Monoclinic Zr3Nb2C4 from first principles

Zr3Nb2C4 was derived from Ti3Nb2C4 (C2/m) by replacing Ti by Zr.

We optimised the atoms and lattice with plane-wave r2SCAN in VASP, keeping the symmetry. For comparison we relaxed it with PBEsol (VASP) and the machine-learned potential PET-MAD-S 1.6.

Computing times, on virtual CPUs of a shared Intel Xeon server
Method | k-points | One run
r2SCAN (VASP) | 10×10×10 | not given
PBEsol (VASP) | 10×10×10 | not given
MS-B86bl (VASP) | 10×10×10 | not given
PET-MAD-S 1.6 | n/a | under 1 s on 1 CPU
PBEsol+DMFT (w2dynamics) | 12×12×12 | 19 min on 8 CPUs
One run is the wall time to compute the 9-atom cell from scratch, at fixed geometry with those k-points, plus any analysis of its bands, orbitals and charges, which differs between methods. DMFT's k-points and times are for primitive cells, which can have fewer atoms, and one run covers its bands and all the iterations of its loop.

The formation energy's elemental references include diamond-cubic C. The density of states is a broadened average over interpolated bands, and can be 20% or more from the value at the Fermi level itself.

Method | Formation energy (eV/atom) | Volume per atom (Å³) | Bulk modulus (GPa) | Density of states at E_F (states/eV per atom)
r2SCAN | −0.932 | 13.69 | n/a | 0.29
PBEsol | −0.833 | 13.35 | n/a | 0.30
PET-MAD-S 1.6 | −0.904 | 13.63 | 193 | n/a

It has no band gap in r2SCAN, and the states at the Fermi level are mainly Nb d and Zr d. Dynamical mean-field theory (PBEsol+DMFT in w2dynamics; U = 3 eV and J = 0.48 eV on Nb d) describes the paramagnet at 600 K. Such results depend on U and J. The paramagnet is a Fermi liquid. It has a mass enhancement of 1.0 and no large unscreened d moment.

At 0 K, PET-MAD-S 1.6 finds no imaginary vibration in a supercell of 72 atoms.

The crystal is monoclinic (C2/m). Its primitive cell in extended XYZ format, in Å:
9
Lattice="0 0 -3.2928 -3.7708 -3.9754 1.6464 -5.7927 3.814 1.6464" pbc="T T T"
C -7.401 -0.958 0
C -2.162 0.797 0
C -6.308 2.218 0
C -3.255 -2.379 0
Zr 0 0 0
Zr -2.711 -0.837 -1.646
Zr -6.853 0.676 1.646
Nb -5.391 -1.863 0
Nb -4.172 1.701 0